Relaxed structures: CdZn2S2Se

One point defect at a time was put into CdZn2S2Se: S vacancy (next to 1 Cd and 3 Zn); Se vacancy. The perfect cell has 24 atoms. Its lattice was held, and the atoms relaxed.

A neutral S vacancy (next to 1 Cd and 3 Zn) in CdZn2S2Se (P3m1), 24-atom cell, relaxed in PBEsol (VASP):
23
Lattice="3.9583 -6.8559 0 -7.9166 0 0 0 0 -9.7685" pbc="T T T"
Zn -1.969 -3.348 -9.572
Zn -0.069 -0.057 -9.572
S -3.971 -4.569 -8.994
S 0.015 -4.534 -8.975
S -5.966 -1.182 -8.975
Cd -1.778 -1.264 -7.43
Cd 0.075 -4.615 -6.365
Cd -4.03 -4.535 -6.424
Cd -5.867 -1.194 -6.365
S 2.019 -5.989 -5.678
S -3.705 -2.19 -5.678
S -0.071 -2.25 -5.616
S -2.004 -5.705 -5.473
Zn 2.009 -5.761 -3.359
Zn -3.907 -2.296 -3.359
Zn -0.033 -2.272 -3.3
Zn -2.035 -5.687 -3.162
Se -5.923 -3.442 -2.523
Se -3.958 -0.006 -2.428
Se -1.982 -3.378 -2.288
Se -0.049 -0.031 -2.288
Zn -0.456 -6.599 -0.099
Zn -5.902 -3.454 -0.059

A neutral Se vacancy in CdZn2S2Se (P3m1), 24-atom cell, relaxed in PBEsol (VASP):
23
Lattice="3.9583 -6.8559 0 -7.9166 0 0 0 0 -9.7685" pbc="T T T"
Zn 1.902 -3.309 -9.704
Zn -4.105 -0.002 -9.704
Zn -2.055 -3.39 -9.608
S -6.174 -1.012 -9.178
S -4.065 -4.525 -9.068
S -2.077 -1.082 -9.068
S -0.051 -4.548 -8.98
Cd -5.982 -1.123 -6.665
Cd -4.043 -4.603 -6.544
Cd -1.998 -1.063 -6.544
Cd 0.141 -4.658 -6.437
S -1.99 -5.709 -5.574
S -4.006 -2.264 -5.624
S -0.014 -2.287 -5.574
S 2.08 -5.778 -5.253
Zn -1.664 -5.545 -3.347
Zn 0.006 -2.652 -3.347
Zn -4.055 -2.236 -3.32
Zn 2.493 -6.016 -2.759
Se 0.063 -6.851 -2.381
Se 2.001 -3.494 -2.381
Se -2.059 -3.388 -2.359
Zn 3.64 -6.679 -0.557
